Relaxed structures from a DFT study of Ru on Al's site in Y3Al5O12 (Ia-3d)

They can include metastable forms and reference structures, such as a clean host or a free molecule. Learned potentials proposed many of the starting structures, and made any amorphous part.

A periodic cell (Al19O48RuY12, charge -2, atomic moments summing to 2.8 μB), relaxed in r2SCAN:
80
Lattice="6.0052 6.0052 -6.0052 6.0052 6.0052 6.0052 6.0052 -6.0052 -6.0052" pbc="T T T"
O 11.639 0.588 -10.232
Al 10.509 0.001 -9.008
O 13.182 2.43 -8.639
O 9.38 1.225 -8.418
Al 11.979 2.996 -7.522
O 8.418 3.369 -7.219
O 7.837 -0.368 -6.58
O 12.682 4.198 -6.485
O 6.596 -4.217 -6.372
O 11.383 1.806 -6.367
Al 9.039 -1.487 -6.013
Al 6.052 0.025 -5.964
Al 12.013 0.012 -6.005
Y 8.996 1.504 -6.011
Al 9.021 4.501 -5.995
Y 14.999 4.502 -5.996
Al 6.009 5.993 -6.007
O 6.673 1.805 -5.532
O 10.245 -0.356 -5.398
O 7.776 5.604 -5.438
O 13.843 6.376 -5.436
O 8.338 -2.522 -4.809
O 14.423 2.635 -4.791
O 9.593 3.371 -4.765
Y 6.02 -3.014 -4.503
Al 5.975 3.008 -4.491
Y 12.013 3.043 -4.503
O 11.898 5.218 -4.397
O 6.366 -0.6 -4.202
O 12.382 0.595 -4.215
O 9.122 7.399 -3.784
O 8.65 1.199 -3.604
O 15.386 4.781 -3.592
O 4.771 2.394 -3.358
O 7.179 3.576 -3.373
O 13.242 8.438 -3.402
Al 8.958 -2.957 -3.03
Y 4.494 -0.002 -3.005
Al 7.507 0.001 -3.004
Y 10.522 0 -3.004
Al 3 3.002 -2.991
Al 8.963 2.964 -2.975
Y 7.58 6.004 -3.002
Ru 10.512 6.011 -3.029
Y 13.439 6.008 -3.004
O 4.768 -2.393 -2.647
O 10.783 2.384 -2.616
O 13.244 3.574 -2.601
O 8.65 -1.195 -2.402
O 2.633 1.21 -2.408
O 9.133 4.62 -2.217
O 6.366 0.601 -1.806
O 5.632 5.414 -1.779
O 11.884 6.78 -1.614
Y 6.021 3.011 -1.498
Al 12 3.013 -1.5
Y 12.005 8.96 -1.505
O 8.341 2.527 -1.198
O 3.631 3.363 -1.198
O 9.589 8.641 -1.24
O 4.232 -0.389 -0.622
O 10.245 0.356 -0.61
O 7.774 6.406 -0.571
O 11.429 4.239 -0.365
Al 6.055 -0.029 -0.046
Y 3.003 1.501 0.043
Al 9.041 1.488 0.005
Y 9.009 4.507 -0.041
Al 9.019 7.509 -0.011
O 5.422 1.762 0.365
O 6.596 4.216 0.368
O 11.384 10.204 0.359
O 10.235 6.393 0.619
O 9.635 2.643 1.196
Al 5.993 2.99 1.499
O 8.636 4.793 2.409
O 4.775 3.622 2.613
Al 9.005 3.004 2.991
Al 7.506 6.005 3.003
O 6.376 5.409 4.214

A periodic cell (Al19O48RuY12, atomic moments summing to 0.9 μB), relaxed in r2SCAN:
80
Lattice="6.0052 6.0052 -6.0052 6.0052 6.0052 6.0052 6.0052 -6.0052 -6.0052" pbc="T T T"
O 11.626 0.593 -10.232
Al 10.514 -0.007 -9.004
O 13.198 2.418 -8.635
O 9.402 1.221 -8.405
Al 11.991 3.006 -7.502
O 8.418 3.364 -7.216
O 7.832 -0.38 -6.575
O 6.606 -4.223 -6.368
O 11.395 1.794 -6.362
O 12.638 4.209 -6.394
Al 9.039 -1.512 -5.989
Al 6.045 -0.007 -5.971
Al 12.011 0.002 -5.993
Y 9.018 1.497 -5.997
Al 9.011 4.497 -5.996
Y 15.024 4.495 -6.005
O 6.632 1.78 -5.611
O 10.242 -0.373 -5.38
O 7.778 5.613 -5.416
O 13.84 6.37 -5.429
O 8.397 -2.623 -4.784
O 14.421 2.629 -4.785
O 9.612 3.388 -4.76
Y 6.006 -3.003 -4.503
Al 5.981 2.982 -4.505
Y 12.034 2.997 -4.498
O 11.847 5.342 -4.264
O 6.377 -0.618 -4.209
O 12.383 0.608 -4.204
O 9.21 7.248 -3.657
O 8.646 1.194 -3.609
O 15.405 4.772 -3.597
O 4.777 2.372 -3.367
O 7.186 3.564 -3.374
O 13.255 8.419 -3.39
Al 3.014 -3 -3.006
Al 8.985 -2.984 -2.994
Y 4.506 -0.006 -2.999
Al 7.511 -0.012 -3.001
Y 10.519 -0.009 -3
Al 3.01 2.988 -2.99
Al 8.969 2.954 -2.999
Ru 10.515 5.948 -2.971
Y 7.464 6.008 -3.002
Y 13.565 6.004 -3.003
O 4.783 -2.387 -2.634
O 10.785 2.417 -2.626
O 13.248 3.581 -2.613
O 8.648 -1.216 -2.392
O 2.638 1.2 -2.385
O 9.154 4.728 -2.318
O 6.377 0.599 -1.797
O 5.624 5.4 -1.773
O 11.844 6.68 -1.743
Y 6.004 2.994 -1.498
Al 12.017 2.997 -1.498
Y 12.037 9.005 -1.503
O 8.386 2.597 -1.208
O 3.626 3.356 -1.2
O 9.615 8.614 -1.23
O 4.234 -0.381 -0.58
O 10.245 0.359 -0.62
O 7.775 6.39 -0.577
O 11.412 4.236 -0.394
Al 6.047 -0.003 -0.033
Y 2.997 1.488 0.008
Al 9.041 1.496 -0.007
Y 8.985 4.5 0.01
Al 9.011 7.501 0.001
Al 12.013 11.997 -0.005
O 5.412 1.761 0.385
O 6.605 4.212 0.372
O 11.396 10.205 0.364
O 10.238 6.37 0.584
O 9.635 2.636 1.206
Al 6.012 2.989 1.503
O 8.644 4.793 2.395
O 4.788 3.579 2.634
Al 7.511 6 3.007
O 6.38 5.387 4.213

A periodic cell (Al19O48RuY12, atomic moments summing to 2.8 μB), relaxed in r2SCAN:
80
Lattice="6.0052 6.0052 -6.0052 6.0052 6.0052 6.0052 6.0052 -6.0052 -6.0052" pbc="T T T"
O 11.623 0.61 -10.235
Al 10.509 -0.003 -9.009
O 13.21 2.397 -8.66
O 9.387 1.221 -8.419
Al 12.006 2.996 -7.517
O 8.422 3.384 -7.229
O 7.819 -0.397 -6.563
O 6.585 -4.183 -6.365
O 11.397 1.791 -6.38
O 12.636 4.207 -6.409
Al 9.038 -1.522 -5.989
Al 12.01 0.004 -6.008
Y 9.021 1.487 -6.033
Al 9.006 4.497 -5.981
Y 15.023 4.488 -6.015
Al 12.02 5.983 -5.988
Al 6.076 0.046 -5.943
O 6.652 1.803 -5.582
O 10.244 -0.376 -5.396
O 7.78 5.639 -5.406
O 13.831 6.364 -5.408
O 8.429 -2.65 -4.773
O 14.414 2.626 -4.792
O 9.575 3.338 -4.782
Y 6.021 -2.982 -4.517
Al 5.961 2.993 -4.502
Y 12.003 3.028 -4.513
O 6.372 -0.64 -4.215
O 12.385 0.6 -4.22
O 11.747 5.316 -4.239
O 8.63 1.157 -3.611
O 15.401 4.773 -3.601
O 9.362 7.204 -3.592
O 4.761 2.366 -3.372
O 7.165 3.551 -3.372
O 13.28 8.444 -3.422
Y 13.528 5.992 -3.066
Al 3.02 -3.001 -3.018
Y 4.499 -0.005 -2.98
Al 7.503 -0.042 -2.985
Y 10.516 -0.015 -3.017
Al 8.936 2.899 -3.029
Al 3 2.984 -2.994
Y 7.475 6.025 -3.038
Al 9.025 8.986 -2.983
O 4.792 -2.396 -2.648
O 10.774 2.392 -2.643
O 13.25 3.573 -2.635
Ru 10.509 5.874 -2.509
O 8.65 -1.241 -2.392
O 2.639 1.201 -2.376
O 9.122 4.643 -2.396
O 6.367 0.58 -1.789
O 5.634 5.411 -1.789
O 11.92 6.832 -1.724
Y 5.998 2.99 -1.504
Al 12.008 3 -1.538
Y 12.088 9.083 -1.501
O 8.371 2.582 -1.207
O 3.626 3.35 -1.2
O 9.627 8.622 -1.214
O 4.225 -0.392 -0.586
O 10.234 0.36 -0.621
O 7.788 6.382 -0.596
O 11.374 4.333 -0.544
Al 12.002 0.018 -0.003
Y 3.041 1.48 0.037
Al 9.032 1.492 -0.004
Y 8.94 4.491 0.029
Al 9.014 7.502 0.001
O 5.412 1.766 0.375
O 6.601 4.213 0.36
O 11.401 10.227 0.368
O 10.248 6.374 0.578
O 9.663 2.65 1.184
Al 6.013 2.987 1.499
O 8.645 4.803 2.384
O 4.815 3.601 2.643
Al 7.513 6.018 2.997
O 6.388 5.425 4.219

A periodic cell (Al19O48RuY12, charge +2, atomic moments summing to 0.9 μB), relaxed in r2SCAN:
80
Lattice="6.0052 6.0052 -6.0052 6.0052 6.0052 6.0052 6.0052 -6.0052 -6.0052" pbc="T T T"
O 11.633 0.614 -10.216
Al 10.514 -0.008 -9.004
Al 9.02 2.994 -8.991
O 13.236 2.398 -8.642
O 9.396 1.205 -8.384
Al 12.01 3.002 -7.504
O 8.417 3.372 -7.208
O 7.791 -0.374 -6.597
O 6.607 -4.216 -6.379
O 11.418 1.767 -6.384
O 12.603 4.218 -6.354
Al 6.004 -5.999 -6
Al 9.019 -1.509 -5.994
Y 9.022 1.496 -6.007
Al 9.014 4.505 -5.992
Y 15.029 4.494 -5.997
Al 6.037 -0.036 -5.913
O 6.597 1.772 -5.649
O 10.231 -0.375 -5.394
O 7.801 5.644 -5.376
O 13.797 6.363 -5.405
O 8.429 -2.661 -4.777
O 14.421 2.62 -4.794
O 9.629 3.39 -4.762
Y 6 -3.013 -4.509
Y 12.062 2.901 -4.511
Al 6.003 2.988 -4.5
O 6.381 -0.641 -4.192
O 12.39 0.59 -4.218
O 11.712 5.368 -4.23
O 8.641 1.183 -3.632
O 15.399 4.787 -3.619
O 9.328 7.223 -3.633
O 4.792 2.387 -3.367
O 7.23 3.589 -3.365
O 13.229 8.375 -3.355
Al 8.99 -2.925 -2.968
Y 4.499 -0.006 -3
Al 7.511 -0.01 -3
Y 10.522 -0.009 -2.999
Al 8.983 2.902 -3.028
Al 3.013 2.998 -3.011
Y 7.4 6.002 -3.001
Ru 10.515 5.977 -2.987
Y 13.631 6 -2.999
O 4.795 -2.403 -2.632
O 10.794 2.405 -2.645
O 13.226 3.622 -2.644
O 8.641 -1.202 -2.368
O 2.633 1.213 -2.401
O 9.306 4.763 -2.359
O 6.382 0.622 -1.808
O 5.631 5.379 -1.788
O 11.71 6.642 -1.769
Y 5.999 3.002 -1.494
Al 12.014 3.003 -1.506
Y 12.062 9.096 -1.485
O 8.423 2.642 -1.219
O 3.605 3.379 -1.225
O 9.629 8.608 -1.233
O 4.229 -0.363 -0.588
O 10.23 0.361 -0.604
O 7.8 6.355 -0.62
O 11.396 4.237 -0.396
Al 6.036 0.024 -0.086
Y 2.966 1.505 -0.089
Al 9.019 1.494 -0.003
Al 6.004 5.986 0.002
Al 9.015 7.491 -0.004
Y 8.965 4.485 0.101
O 5.394 1.76 0.392
O 6.607 4.203 0.382
O 11.418 10.23 0.387
O 10.234 6.353 0.595
O 9.611 2.612 1.233
Al 6.009 2.985 1.513
O 8.638 4.778 2.411
O 4.792 3.587 2.652
Al 7.512 5.999 3.007
O 6.385 5.402 4.226

A periodic cell (Al19O48RuY12, charge +2, atomic moments summing to 2.8 μB), relaxed in r2SCAN:
80
Lattice="6.0052 6.0052 -6.0052 6.0052 6.0052 6.0052 6.0052 -6.0052 -6.0052" pbc="T T T"
O 11.625 0.616 -10.221
Al 10.514 -0.007 -9.004
Al 9.021 2.997 -8.99
O 13.226 2.409 -8.636
O 9.404 1.211 -8.382
Al 12.003 3.007 -7.498
O 8.419 3.374 -7.204
O 7.802 -0.379 -6.586
O 6.606 -4.213 -6.381
O 11.413 1.769 -6.38
O 12.603 4.22 -6.348
Al 6.003 -5.998 -6.002
Al 9.027 -1.515 -5.989
Y 9.025 1.497 -6.004
Al 9.014 4.508 -5.987
Y 15.034 4.493 -5.999
Al 6.047 -0.037 -5.91
O 6.596 1.769 -5.656
O 10.233 -0.377 -5.387
O 7.793 5.644 -5.385
O 13.809 6.369 -5.417
O 8.431 -2.667 -4.775
O 14.424 2.617 -4.797
O 9.629 3.397 -4.755
Y 5.995 -3.011 -4.51
Y 12.064 2.901 -4.509
Al 5.995 2.982 -4.507
O 6.382 -0.641 -4.191
O 12.388 0.595 -4.213
O 11.771 5.388 -4.198
O 8.641 1.183 -3.633
O 15.409 4.782 -3.621
O 9.27 7.187 -3.607
O 4.788 2.38 -3.369
O 7.218 3.577 -3.371
O 13.237 8.386 -3.357
Al 8.979 -2.92 -2.968
Y 4.501 -0.007 -3
Al 7.512 -0.008 -3
Y 10.52 -0.008 -2.998
Al 8.973 2.902 -3.027
Al 3.015 2.995 -3.012
Y 7.386 6 -2.998
Ru 10.513 5.977 -2.988
Y 13.644 6.001 -3.001
O 4.791 -2.396 -2.63
O 10.788 2.42 -2.644
O 13.235 3.612 -2.644
O 8.641 -1.199 -2.367
O 2.635 1.209 -2.397
O 9.243 4.795 -2.374
O 6.381 0.623 -1.81
O 5.621 5.377 -1.782
O 11.771 6.619 -1.806
Y 5.996 3 -1.494
Al 12.015 3.008 -1.509
Y 12.064 9.096 -1.488
O 8.423 2.645 -1.221
O 3.609 3.374 -1.224
O 9.63 8.602 -1.24
O 4.235 -0.364 -0.575
O 10.234 0.363 -0.611
O 7.791 6.357 -0.609
O 11.397 4.243 -0.401
Al 6.048 0.023 -0.089
Y 2.962 1.502 -0.091
Al 9.028 1.499 -0.009
Al 6.002 5.985 0.005
Al 9.014 7.49 -0.009
Y 8.962 4.487 0.099
O 5.393 1.751 0.399
O 6.604 4.2 0.383
O 11.415 10.228 0.382
O 10.24 6.353 0.58
O 9.615 2.617 1.231
Al 6.009 2.98 1.514
O 8.64 4.782 2.406
O 4.785 3.572 2.652
Al 7.512 5.998 3.007
O 6.383 5.397 4.222

A periodic cell (Al19O48RuY12, charge +5), relaxed in r2SCAN:
80
Lattice="6.0052 6.0052 -6.0052 6.0052 6.0052 6.0052 6.0052 -6.0052 -6.0052" pbc="T T T"
O 11.636 0.641 -10.207
Al 10.51 0 -9.008
Al 9.024 2.987 -8.969
O 13.267 2.398 -8.643
O 9.387 1.2 -8.368
Al 12.022 3.008 -7.502
O 8.411 3.386 -7.2
O 7.75 -0.366 -6.611
O 6.599 -4.193 -6.399
O 11.442 1.746 -6.409
O 12.58 4.236 -6.331
Al 9.001 -1.502 -6.003
Y 9.021 1.503 -6.013
Al 9.017 4.52 -5.992
Y 15.029 4.503 -5.998
Al 6.044 -0.047 -5.837
O 6.571 1.768 -5.683
O 10.216 -0.376 -5.409
O 13.759 6.371 -5.403
O 7.831 5.686 -5.335
O 8.444 -2.679 -4.774
O 14.418 2.619 -4.812
O 9.633 3.408 -4.755
Y 5.991 -3.011 -4.507
Y 12.077 2.833 -4.535
Al 6.017 2.997 -4.509
O 6.382 -0.668 -4.17
O 12.39 0.564 -4.241
O 11.589 5.379 -4.227
O 8.63 1.17 -3.669
O 15.392 4.806 -3.644
O 9.425 7.223 -3.628
O 4.799 2.405 -3.384
O 7.263 3.609 -3.368
O 13.188 8.331 -3.324
Al 8.976 2.836 -3.053
Al 8.975 -2.835 -2.954
Y 4.494 0 -3.004
Al 7.508 0 -3.004
Y 10.511 0.001 -3.002
Y 7.368 6.004 -3.002
Ru 10.506 6.002 -3.017
Y 13.656 6.006 -3.001
O 10.787 2.406 -2.662
O 13.189 3.679 -2.682
O 4.799 -2.404 -2.622
O 2.622 1.24 -2.434
O 9.436 4.789 -2.37
O 8.631 -1.169 -2.338
O 6.382 0.667 -1.836
O 5.629 5.364 -1.803
O 11.576 6.621 -1.79
Y 5.993 3.01 -1.501
Al 11.998 3.024 -1.526
Y 12.074 9.177 -1.471
O 3.579 3.407 -1.259
O 9.632 8.606 -1.252
O 8.445 2.681 -1.232
O 7.829 6.325 -0.671
O 4.23 -0.347 -0.6
O 10.218 0.377 -0.597
O 11.379 4.258 -0.407
Al 6.047 0.046 -0.169
Y 2.941 1.532 -0.176
Al 11.99 0.038 0.014
Al 9.003 1.504 -0.005
Al 5.984 5.967 -0.015
Al 9.017 7.49 -0.017
Y 8.945 4.475 0.174
O 5.374 1.746 0.406
O 6.598 4.194 0.392
O 11.444 10.265 0.405
O 10.235 6.352 0.598
O 9.585 2.598 1.258
Al 5.992 2.98 1.522
O 8.627 4.766 2.433
O 4.781 3.597 2.658
Al 7.509 6.005 3.002
Al 9.026 9.024 2.962
O 6.386 5.441 4.24

A periodic cell (Al19O48RuY12, charge +4, atomic moments summing to 0.9 μB), relaxed in r2SCAN:
80
Lattice="6.0052 6.0052 -6.0052 6.0052 6.0052 6.0052 6.0052 -6.0052 -6.0052" pbc="T T T"
O 11.634 0.634 -10.207
Al 10.508 0 -9.008
Al 9.024 2.993 -8.973
O 13.262 2.402 -8.644
O 9.386 1.201 -8.373
Al 12.015 3.01 -7.508
O 8.413 3.385 -7.202
O 7.754 -0.368 -6.606
O 6.602 -4.202 -6.391
O 11.432 1.757 -6.404
O 12.58 4.237 -6.339
Al 9.006 -1.5 -6.001
Y 9.02 1.499 -6.018
Al 9.018 4.517 -5.989
Y 15.029 4.507 -5.993
Al 6.037 -0.052 -5.854
O 6.57 1.766 -5.676
O 10.219 -0.371 -5.406
O 13.762 6.374 -5.408
O 7.819 5.672 -5.347
O 8.445 -2.671 -4.772
O 14.419 2.619 -4.809
O 9.633 3.403 -4.756
Y 5.992 -3.018 -4.51
Y 12.075 2.852 -4.53
Al 6.01 2.995 -4.504
O 6.381 -0.661 -4.175
O 12.39 0.579 -4.236
O 11.619 5.375 -4.221
O 8.632 1.173 -3.663
O 15.39 4.805 -3.638
O 9.404 7.217 -3.644
O 4.796 2.403 -3.375
O 7.258 3.604 -3.368
O 13.197 8.346 -3.335
Al 8.979 2.852 -3.052
Al 8.978 -2.851 -2.954
Y 4.495 0 -3.004
Al 7.507 0.001 -3.004
Y 10.518 0.001 -3.002
Y 7.372 6.004 -3.002
Ru 10.504 6.002 -3.022
Y 13.651 6.005 -3
O 10.79 2.406 -2.659
O 13.198 3.663 -2.669
O 4.796 -2.403 -2.632
O 2.623 1.232 -2.426
O 9.417 4.798 -2.357
O 8.633 -1.171 -2.345
O 6.382 0.661 -1.832
O 5.628 5.371 -1.803
O 11.601 6.622 -1.799
Y 5.992 3.018 -1.5
Al 11.998 3.018 -1.513
Y 12.069 9.158 -1.475
O 8.447 2.673 -1.234
O 3.579 3.4 -1.25
O 9.632 8.614 -1.25
O 7.817 6.34 -0.659
O 4.226 -0.345 -0.598
O 10.222 0.372 -0.6
O 11.383 4.248 -0.394
Al 6.041 0.05 -0.154
Y 2.939 1.525 -0.153
Al 11.996 0.031 0.009
Al 9.008 1.501 -0.007
Al 5.989 5.973 -0.01
Al 9.02 7.495 -0.019
Y 8.946 4.481 0.152
O 5.379 1.754 0.395
O 6.602 4.201 0.384
O 11.433 10.254 0.4
O 10.231 6.35 0.597
O 9.584 2.604 1.25
Al 5.995 2.986 1.512
O 8.628 4.773 2.424
O 4.784 3.598 2.656
Al 7.506 6.005 3.002
Al 9.025 9.018 2.968
O 6.385 5.425 4.234

A periodic cell (Al39O96RuY24, charge -1), relaxed in r2SCAN:
160
Lattice="0 0 -12.0104 0 12.0104 0 12.0104 0 0" pbc="T T T"
Y 2.978 1.486 -12.006
Y 9.009 4.517 -12.008
Al 9.002 7.518 -12.007
Al 3.066 10.488 -12.004
O 5.397 1.791 -11.643
O 6.598 4.223 -11.636
O 0.642 7.764 -11.636
O 11.264 10.051 -11.613
O 7.764 0.374 -11.369
O 4.218 5.634 -11.413
O 10.224 6.396 -11.398
O 1.958 11.613 -11.265
O 9.58 2.635 -10.802
O 2.434 3.383 -10.775
O 8.4 8.639 -10.782
O 3.643 9.336 -10.794
Y 0.004 2.979 -10.524
Al 5.995 3.006 -10.508
Al 12.003 8.943 -10.488
Y 6.011 8.999 -10.508
O 0.367 5.398 -10.219
O 6.371 6.61 -10.221
O 5.614 11.396 -10.225
O 11.612 0.746 -10.052
O 3.382 1.236 -9.577
O 8.633 4.794 -9.613
O 2.635 7.21 -9.607
O 9.374 10.801 -9.582
O 7.21 2.403 -9.375
O 4.798 3.624 -9.367
O 1.208 9.581 -9.375
O 10.793 8.366 -9.337
Y 1.485 0.004 -9.032
Al 3.01 3.01 -9
Al 9 3.002 -9.007
Al 1.502 5.996 -9.004
Y 4.502 6.006 -9.007
Al 7.502 6.006 -9.006
Y 10.507 5.999 -9
Al 3.003 9 -9.009
Al 9.008 9.007 -9.001
Al 4.491 12.007 -9.003
Y 7.492 12.007 -9.01
Al 10.487 0.007 -8.944
O 1.236 2.434 -8.628
O 10.781 3.609 -8.639
O 4.791 8.393 -8.629
O 7.215 9.612 -8.634
O 9.336 1.217 -8.367
O 2.643 4.798 -8.386
O 8.628 7.218 -8.394
O 3.37 10.782 -8.401
O 5.634 0.598 -7.792
O 6.372 5.403 -7.791
O 0.373 6.599 -7.788
O 11.635 11.369 -7.766
Y 6.006 3.003 -7.508
Al 12.006 3.007 -7.519
Y 0.002 9.009 -7.493
Al 6.003 9.005 -7.503
O 3.624 2.643 -7.212
O 8.393 3.381 -7.219
O 2.397 8.633 -7.216
O 9.606 9.374 -7.211
O 1.791 0.368 -6.613
O 10.22 5.638 -6.61
O 4.219 6.373 -6.607
O 7.787 11.635 -6.599
O 11.396 1.785 -6.396
O 0.597 4.218 -6.376
O 6.606 7.79 -6.374
O 5.4 10.221 -6.372
Al -0.001 0 -6.005
Al 6.005 -0.001 -6.006
Al 3.006 1.502 -6.015
Y 8.999 1.502 -5.999
Y 3.003 4.502 -6.004
Al 9.005 4.507 -6.007
Al -0.001 6.005 -6.005
Al 6.004 6.005 -6.006
Al 3.003 7.502 -6.004
Y 9.005 7.508 -6.006
Y 3.01 10.507 -6.012
Al 9.004 10.508 -5.996
O 6.609 1.789 -5.639
O 5.403 4.219 -5.638
O 11.412 7.792 -5.635
O 0.613 10.224 -5.614
O 4.223 0.374 -5.412
O 7.789 5.636 -5.404
O 1.788 6.371 -5.401
O 10.219 11.642 -5.398
O 2.403 2.635 -4.8
O 9.612 3.376 -4.795
O 3.616 8.628 -4.792
O 8.385 9.367 -4.799
Al 6.006 3.004 -4.508
Y 12.007 3.001 -4.518
Al 0.003 9.003 -4.492
Y 6.003 9.006 -4.503
O 0.374 0.641 -4.245
O 11.636 5.411 -4.223
O 5.636 6.606 -4.22
O 6.375 11.412 -4.219
O 8.639 1.228 -3.61
O 3.381 4.791 -3.617
O 9.366 7.211 -3.625
O 2.674 10.793 -3.644
O 4.794 2.397 -3.377
O 7.218 3.616 -3.382
O 1.228 8.4 -3.372
O 10.773 9.575 -3.383
Al 1.522 12.003 -3.067
Y 4.517 0.003 -3.001
Al 7.518 0.003 -3.008
Al 3.001 3.003 -3.01
Al 9.006 3.01 -3.002
Y 1.502 6.011 -3.011
Al 4.507 6.003 -3.005
Y 7.507 6.003 -3.005
Al 10.507 6.014 -3.007
Al 3.01 9.008 -3.004
Al 8.999 9 -3.011
Y 10.524 12.005 -2.978
O 1.217 3.643 -2.674
O 10.8 2.429 -2.636
O 7.211 8.385 -2.644
O 4.799 9.607 -2.636
O 2.635 1.208 -2.429
O 9.373 4.8 -2.404
O 3.376 7.215 -2.398
O 8.627 10.774 -2.435
O 0.397 11.263 -1.959
O 6.396 0.613 -1.786
O 5.638 5.4 -1.79
O 11.642 6.612 -1.792
Y 5.998 3.01 -1.503
Al 0.006 3.066 -1.523
Al 6.014 9.004 -1.503
Y 12.005 9.031 -1.486
O 8.365 2.674 -1.217
O 3.609 3.371 -1.229
O 9.575 8.627 -1.236
O 2.429 9.374 -1.21
O 10.051 0.398 -0.747
O 1.785 5.614 -0.614
O 7.791 6.375 -0.598
O 4.245 11.636 -0.641
O 0.744 1.958 -0.397
O 11.368 4.245 -0.375
O 5.411 7.787 -0.375
O 6.612 10.219 -0.368
Al 6.005 0 0
Ru 12.009 -0.001 -0.001
Al 8.943 1.522 -0.007
Al 3.007 4.492 -0.004
Al -0.001 6.005 0
Al 6.005 6.005 0
Y 3.001 7.493 -0.003
Y 9.032 10.524 -0.006

A periodic cell (Al39O96RuY24, charge +1, atomic moments summing to 1.9 μB), relaxed in r2SCAN:
160
Lattice="0 0 -12.0104 0 12.0104 0 12.0104 0 0" pbc="T T T"
Y 3.064 1.524 -11.994
Al 8.961 1.527 -11.993
Al 3.004 4.509 -12.009
Y 9.003 4.514 -12.006
O 5.401 1.792 -11.64
O 6.613 4.221 -11.641
O 0.609 7.781 -11.643
O 11.368 10.153 -11.634
O 7.782 0.366 -11.402
O 4.219 5.637 -11.405
O 10.227 6.378 -11.405
O 1.855 11.634 -11.376
O 9.624 2.63 -10.793
O 2.402 3.378 -10.79
O 8.402 8.636 -10.799
O 3.621 9.366 -10.797
Al 6.009 3.011 -10.506
Y 0.018 3.066 -10.489
Al 0.017 8.962 -10.484
Y 6.004 8.995 -10.504
O 11.63 0.635 -10.162
O 0.371 5.401 -10.218
O 6.374 6.611 -10.222
O 5.633 11.405 -10.227
O 3.377 1.219 -9.61
O 8.641 4.789 -9.613
O 2.629 7.224 -9.613
O 9.38 10.792 -9.623
O 7.225 2.397 -9.382
O 4.792 3.61 -9.376
O 10.797 8.39 -9.366
O 1.218 9.623 -9.381
Al 4.51 0.001 -9.008
Al 3.011 3.01 -9
Al 9.007 3.005 -9.005
Al 1.504 6.008 -8.999
Y 4.505 6.007 -9.003
Al 7.505 6.002 -9.007
Y 10.504 6.007 -8.995
Al 3.006 9.006 -9.006
Al 9.006 9.004 -9.007
Y 7.497 12.005 -9.003
Al 10.483 11.991 -8.962
Y 1.524 0.015 -8.948
O 1.219 2.399 -8.635
O 10.8 3.608 -8.638
O 4.79 8.404 -8.636
O 7.221 9.612 -8.64
O 9.367 1.213 -8.391
O 2.635 4.791 -8.4
O 8.636 7.22 -8.403
O 3.372 10.8 -8.403
O 5.638 0.605 -7.793
O 6.374 5.398 -7.792
O 0.37 6.613 -7.79
O 11.645 11.402 -7.783
Al 0.002 3.002 -7.502
Y 6.008 3.007 -7.505
Y 0.005 9.002 -7.497
Al 6.008 9.007 -7.504
O 3.611 2.634 -7.219
O 8.405 3.374 -7.22
O 2.398 8.64 -7.221
O 9.614 9.382 -7.224
O 1.793 0.37 -6.61
O 10.223 5.636 -6.611
O 4.219 6.374 -6.612
O 7.79 11.64 -6.613
O 11.406 1.783 -6.378
O 0.606 4.218 -6.374
O 6.612 7.792 -6.374
O 5.399 10.222 -6.374
Al 0 0 -6.005
Al 6.005 0 -6.005
Al 3.011 1.504 -6.002
Y 8.996 1.507 -6.007
Y 3.008 4.505 -6.003
Al 9.008 4.506 -6.003
Al 0 6.005 -6.005
Al 6.006 6.005 -6.005
Al 3.004 7.504 -6.007
Y 9.003 7.505 -6.007
Y 3.015 10.503 -6.003
Al 9 10.506 -6.008
O 6.612 1.788 -5.636
O 5.399 4.218 -5.636
O 11.405 7.793 -5.637
O 0.605 10.227 -5.632
O 4.221 0.369 -5.397
O 7.792 5.635 -5.399
O 1.788 6.374 -5.4
O 10.218 11.64 -5.4
O 2.397 2.628 -4.786
O 9.614 3.37 -4.79
O 3.606 8.636 -4.79
O 8.401 9.376 -4.792
Al 6.003 3.003 -4.506
Y 12.006 3.008 -4.514
Al -0.001 9.008 -4.509
Y 6.003 9.003 -4.505
O 0.366 0.608 -4.227
O 11.641 5.397 -4.221
O 5.637 6.612 -4.218
O 6.373 11.405 -4.218
O 8.639 1.21 -3.608
O 3.375 4.79 -3.607
O 9.377 7.219 -3.611
O 2.643 10.797 -3.619
O 4.79 2.398 -3.37
O 7.221 3.606 -3.375
O 1.211 8.402 -3.373
O 10.792 9.611 -3.376
Y 10.488 11.995 -3.063
Al 1.528 0.019 -3.048
Y 4.514 0.005 -3.007
Al 3.006 3.006 -3.004
Al 9.005 3.004 -3.005
Y 1.507 6.003 -3.015
Al 4.506 6.008 -3.003
Y 7.506 6.003 -3.008
Al 10.507 6.002 -3.011
Al 3.004 9.005 -3.006
Al 9 9 -3.01
Al 7.502 12.009 -3.003
O 10.793 2.387 -2.629
O 1.214 3.62 -2.644
O 7.219 8.4 -2.635
O 4.786 9.613 -2.629
O 2.631 1.218 -2.387
O 9.382 4.786 -2.397
O 3.37 7.221 -2.398
O 8.634 10.791 -2.4
O 6.379 0.605 -1.784
O 5.637 5.399 -1.788
O 11.64 6.609 -1.793
O 0.381 11.375 -1.848
Y 6.008 3.015 -1.507
Al 11.994 3.048 -1.526
Y 11.993 8.944 -1.522
Al 6.002 8.999 -1.504
O 8.39 2.644 -1.213
O 3.609 3.374 -1.211
O 9.609 8.632 -1.22
O 2.387 9.38 -1.218
O 10.156 0.376 -0.634
O 1.784 5.632 -0.605
O 7.792 6.373 -0.605
O 4.229 11.644 -0.609
O 0.643 1.857 -0.376
O 11.402 4.229 -0.367
O 5.398 7.789 -0.37
O 6.61 10.218 -0.371
Ru 0 0 0
Al 6.005 0 0
Al 0 6.005 0
Al 6.006 6.005 0
Y 3.008 7.496 -0.004
Al 9.007 7.5 -0.001
Al 3.05 10.483 -0.018
Y 8.947 10.486 -0.016
